Relaxed structures: AlN

Biaxial strain was applied to AlN in the (0001) plane. Positive strain is tensile. The atoms and the rest of the lattice relaxed, so that the only stress is the imposed one.

AlN (P63mc), -1.5% biaxial strain in the (0001) plane, relaxed in PBE (VASP):
{"group": "P6_3mc", "cell": {"a": 3.082, "c": 5.056}, "sites": [["Al", "2b", "1/3", "2/3", 0.0013], ["N", "2b", "1/3", "2/3", 0.3787]]}

AlN (P63mc), -0.75% biaxial strain in the (0001) plane, relaxed in PBE (VASP):
{"group": "P6_3mc", "cell": {"a": 3.105, "c": 5.037}, "sites": [["Al", "2b", "1/3", "2/3", 0.0003], ["N", "2b", "1/3", "2/3", 0.3797]]}

AlN (P63mc), +0.75% biaxial strain in the (0001) plane, relaxed in PBE (VASP):
{"group": "P6_3mc", "cell": {"a": 3.152, "c": 4.995}, "sites": [["Al", "2b", "1/3", "2/3", 0.9982], ["N", "2b", "1/3", "2/3", 0.3818]]}

AlN (P63mc), +1.5% biaxial strain in the (0001) plane, relaxed in PBE (VASP):
{"group": "P6_3mc", "cell": {"a": 3.176, "c": 4.974}, "sites": [["Al", "2b", "1/3", "2/3", 0.9972], ["N", "2b", "1/3", "2/3", 0.3828]]}

AlN (P63mc), +1.5% biaxial strain in the (0001) plane, other dimensions held, relaxed in PBE (VASP):
{"group": "P6_3mc", "cell": {"a": 3.176, "c": 5.016}, "sites": [["Al", "2b", "1/3", "2/3", 0.9981], ["N", "2b", "1/3", "2/3", 0.3819]]}
